Relaxed structures: Ti3Cu

One point defect at a time was put into Ti3Cu: Cu vacancy; Ti-on-Cu antisite; C interstitial. The perfect cell has 32 atoms. Its lattice was held, and the atoms relaxed.

Ti3Cu (Pm-3n), relaxed in PBEsol:
{"group": "Pm-3n", "cell": {"a": 4.925}, "sites": [["Cu", "2a", 0, 0, 0], ["Ti", "6d", 0, 0.25, 0.5]]}

A neutral Cu vacancy in Ti3Cu (Pm-3n), 32-atom cell, relaxed in r2SCAN:
{"group": "Im-3", "cell": {"a": 9.941}, "sites": [["Cu", "6b", 0, 0, 0.5], ["Cu", "8c", 0.25, 0.25, 0.25], ["Ti", "24g", 0, 0.1263, 0.2542], ["Ti", "24g", 0, 0.3738, 0.2498]]}

A neutral Cu vacancy in Ti3Cu (Pm-3n), 32-atom cell, relaxed in PBEsol:
{"group": "Im-3", "cell": {"a": 9.851}, "sites": [["Cu", "6b", 0, 0, 0.5], ["Cu", "8c", 0.25, 0.25, 0.25], ["Ti", "24g", 0, 0.1261, 0.2534], ["Ti", "24g", 0, 0.374, 0.25]]}

A neutral Ti-on-Cu antisite in Ti3Cu (Pm-3n), 32-atom cell, relaxed in r2SCAN:
{"group": "Im-3", "cell": {"a": 9.941}, "sites": [["Cu", "6b", 0, 0, 0.5], ["Cu", "8c", 0.25, 0.25, 0.25], ["Ti", "2a", 0, 0, 0], ["Ti", "24g", 0, 0.1302, 0.2515], ["Ti", "24g", 0, 0.3767, 0.2497]]}

A neutral Ti-on-Cu antisite in Ti3Cu (Pm-3n), 32-atom cell, relaxed in PBEsol:
{"group": "Im-3", "cell": {"a": 9.851}, "sites": [["Cu", "6b", 0, 0, 0.5], ["Cu", "8c", 0.25, 0.25, 0.25], ["Ti", "2a", 0, 0, 0], ["Ti", "24g", 0, 0.1293, 0.2519], ["Ti", "24g", 0, 0.3762, 0.2501]]}

A neutral C interstitial in Ti3Cu (Pm-3n), 32-atom cell, relaxed in r2SCAN:
33
Lattice="4.9706 4.9706 4.9706 -4.9706 4.9706 -4.9706 -4.9706 4.9706 4.9706" pbc="T T T"
Cu -2.467 7.373 -2.453
Ti -3.883 4.929 -2.444
Ti -4.971 7.492 -1.217
Cu -0.027 4.89 0.023
Cu -5.018 5.072 -0.024
Ti -2.532 6.156 0.048
Ti -7.53 8.618 0.015
Cu -0.007 9.871 0.028
Ti -2.429 3.69 0.094
Ti -2.426 8.661 0.097
Cu -4.976 9.949 0.056
Ti -0.002 7.349 1.22
Ti 0.033 2.429 1.256
Ti -4.962 7.424 1.254
C -5.687 11.146 1.807
Ti 1.23 4.859 2.523
Cu 2.424 7.28 2.476
Cu -2.495 7.451 2.516
Ti -3.837 9.977 2.452
Ti -1.303 9.973 2.521
Cu -2.5 12.432 2.496
Ti -3.715 4.996 2.591
Ti -1.267 4.952 2.556
Ti -6.444 9.537 2.626
Ti 0.004 7.422 3.61
Ti -5.041 12.316 3.657
Ti -4.903 7.356 3.778
Ti -2.508 8.704 4.934
Ti 2.495 6.195 4.961
Ti -2.532 11.146 4.961
Ti -2.33 6.176 5.163
Ti 0.103 7.785 6.02
Ti -1.269 9.898 7.502

A neutral C interstitial in Ti3Cu (Pm-3n), 32-atom cell, relaxed in PBEsol:
33
Lattice="4.9254 4.9254 4.9254 -4.9254 4.9254 -4.9254 -4.9254 4.9254 4.9254" pbc="T T T"
Ti -3.841 4.885 -2.425
Ti -4.926 7.43 -1.203
Cu -0.025 4.851 0.027
Cu -4.971 5.028 -0.027
Ti -2.505 6.107 0.045
Ti -7.455 8.544 0.018
Cu -0.005 9.779 0.025
Ti -2.406 3.657 0.094
Ti -2.41 8.582 0.09
Cu -4.936 9.864 0.065
Ti 0.032 2.408 1.247
Ti -0.005 7.288 1.209
Ti -4.922 7.355 1.249
C -5.651 11.045 1.775
Ti -3.811 9.884 2.435
Ti 1.223 4.809 2.499
Ti -1.253 4.905 2.532
Cu 2.398 7.211 2.455
Cu -2.475 7.385 2.495
Ti -1.291 9.876 2.495
Cu -7.36 12.226 2.489
Cu -2.473 12.313 2.475
Ti -3.676 4.955 2.56
Ti -6.388 9.449 2.62
Ti 0 7.354 3.584
Ti -4.99 12.205 3.614
Ti -4.866 7.284 3.75
Ti 2.471 6.131 4.921
Ti -2.482 8.62 4.896
Ti -2.512 11.045 4.913
Ti -2.32 6.119 5.105
Ti 0.12 7.715 5.963
Ti -1.251 9.809 7.429
